Relaxed structures: Mn2FeAl3

Shear strain was applied to Mn2FeAl3 between [001] and [110]. The strain is the decrease of the right angle between them, in hundredths of a radian. Only the atoms relaxed in the strained cells.

Mn2FeAl3 (P4/mmm), spin-polarized, relaxed in r2SCAN (doubtful):
{"group": "P4/mmm", "cell": {"a": 2.734, "c": 10.39}, "sites": [["Al", "1d", 0.5, 0.5, 0.5], ["Al", "2h", 0.5, 0.5, 0.157], ["Fe", "1a", 0, 0, 0], ["Mn", "2g", 0, 0, 0.3281]]}

Mn2FeAl3 (P4/mmm), +2.25% shear strain between [001] and [110], spin-polarized, relaxed in PBEsol:
{"group": "C2/m", "cell": {"a": 4.006, "b": 4.006, "c": 9.086, "beta": 91.29}, "sites": [["Al", "2d", 0, 0.5, 0.5], ["Al", "4i", 0.0014, 0.5, 0.1514], ["Fe", "2a", 0, 0, 0], ["Mn", "4i", 0.0005, 0, 0.3278]]}

Mn2FeAl3 (P4/mmm), +2.25% shear strain between [001] and [110], spin-polarized, relaxed in r2SCAN (doubtful):
{"group": "C2/m", "cell": {"a": 4.006, "b": 4.006, "c": 9.724, "beta": 91.29}, "sites": [["Al", "2d", 0, 0.5, 0.5], ["Al", "4i", 0.0018, 0.5, 0.8423], ["Fe", "2a", 0, 0, 0], ["Mn", "4i", 0.0006, 0, 0.6711]]}

Mn2FeAl3 (P4/mmm), +4.5% shear strain between [001] and [110], spin-polarized, relaxed in PBEsol:
{"group": "C2/m", "cell": {"a": 4.007, "b": 4.006, "c": 9.088, "beta": 92.58}, "sites": [["Al", "2d", 0, 0.5, 0.5], ["Al", "4i", 0.0028, 0.5, 0.1513], ["Fe", "2a", 0, 0, 0], ["Mn", "4i", 0.001, 0, 0.3278]]}

Mn2FeAl3 (P4/mmm), +4.5% shear strain between [001] and [110], spin-polarized, relaxed in r2SCAN (doubtful):
{"group": "C2/m", "cell": {"a": 4.007, "b": 4.006, "c": 9.725, "beta": 92.58}, "sites": [["Al", "2d", 0, 0.5, 0.5], ["Al", "4i", 0.0032, 0.5, 0.8424], ["Fe", "2a", 0, 0, 0], ["Mn", "4i", 0.0011, 0, 0.6711]]}

Mn2FeAl3 (P4/mmm), +6.75% shear strain between [001] and [110], spin-polarized, relaxed in PBEsol:
{"group": "C2/m", "cell": {"a": 4.008, "b": 4.006, "c": 9.091, "beta": 93.87}, "sites": [["Al", "2d", 0, 0.5, 0.5], ["Al", "4i", 0.0041, 0.5, 0.1513], ["Fe", "2a", 0, 0, 0], ["Mn", "4i", 0.0014, 0, 0.3279]]}
